Relaxed structures: PbZn2SeTe2

In PbZn2SeTe2, every Pb atom was replaced by Mg, Sn or Hg. Each began in the structure of PbZn2SeTe2, and the atoms and the lattice relaxed within its symmetry.

MgZn2SeTe2 (P3m1), relaxed in r2SCAN (VASP):
{"group": "P3m1", "cell": {"a": 4.287, "c": 10.572}, "sites": [["Mg", "1b", "1/3", "2/3", 0.6832], ["Se", "1b", "1/3", "2/3", 0.9261], ["Te", "1a", 0, 0, 0.2427], ["Te", "1c", "2/3", "1/3", 0.5768], ["Zn", "1a", 0, 0, 0.9934], ["Zn", "1c", "2/3", "1/3", 0.3278]]}

SnZn2SeTe2 (P3m1), unstable to distortion according to a learned potential, relaxed in r2SCAN (VASP):
{"group": "P3m1", "cell": {"a": 4.199, "c": 12.15}, "sites": [["Se", "1b", "1/3", "2/3", 0.9623], ["Sn", "1b", "1/3", "2/3", 0.6799], ["Te", "1a", 0, 0, 0.2423], ["Te", "1c", "2/3", "1/3", 0.5391], ["Zn", "1a", 0, 0, 0.0141], ["Zn", "1c", "2/3", "1/3", 0.3123]]}

SnZn2SeTe2 (P3m1), unstable to distortion according to a learned potential, relaxed in PBEsol (VASP):
{"group": "P3m1", "cell": {"a": 4.17, "c": 11.927}, "sites": [["Se", "1b", "1/3", "2/3", 0.9583], ["Sn", "1b", "1/3", "2/3", 0.6843], ["Te", "1a", 0, 0, 0.2405], ["Te", "1c", "2/3", "1/3", 0.54], ["Zn", "1a", 0, 0, 0.0132], ["Zn", "1c", "2/3", "1/3", 0.3136]]}

HgZn2SeTe2 (P3m1), relaxed in r2SCAN (VASP):
{"group": "P3m1", "cell": {"a": 4.322, "c": 10.688}, "sites": [["Hg", "1b", "1/3", "2/3", 0.6847], ["Se", "1b", "1/3", "2/3", 0.9329], ["Te", "1a", 0, 0, 0.2425], ["Te", "1c", "2/3", "1/3", 0.5707], ["Zn", "1a", 0, 0, 0.9948], ["Zn", "1c", "2/3", "1/3", 0.3244]]}

HgZn2SeTe2 (P3m1), held on the lattice of PbZn2SeTe2, relaxed in r2SCAN (VASP):
{"group": "P3m1", "cell": {"a": 4.243, "c": 12.022}, "sites": [["Hg", "1b", "1/3", "2/3", 0.6889], ["Se", "1b", "1/3", "2/3", 0.9282], ["Te", "1a", 0, 0, 0.24], ["Te", "1c", "2/3", "1/3", 0.5688], ["Zn", "1a", 0, 0, 0.9971], ["Zn", "1c", "2/3", "1/3", 0.3271]]}

HgZn2SeTe2 (P3m1), held on the lattice of PbZn2SeTe2, relaxed in PBEsol (VASP):
{"group": "P3m1", "cell": {"a": 4.212, "c": 11.88}, "sites": [["Hg", "1b", "1/3", "2/3", 0.69], ["Se", "1b", "1/3", "2/3", 0.9261], ["Te", "1a", 0, 0, 0.2391], ["Te", "1c", "2/3", "1/3", 0.5683], ["Zn", "1a", 0, 0, 0.9976], ["Zn", "1c", "2/3", "1/3", 0.3289]]}
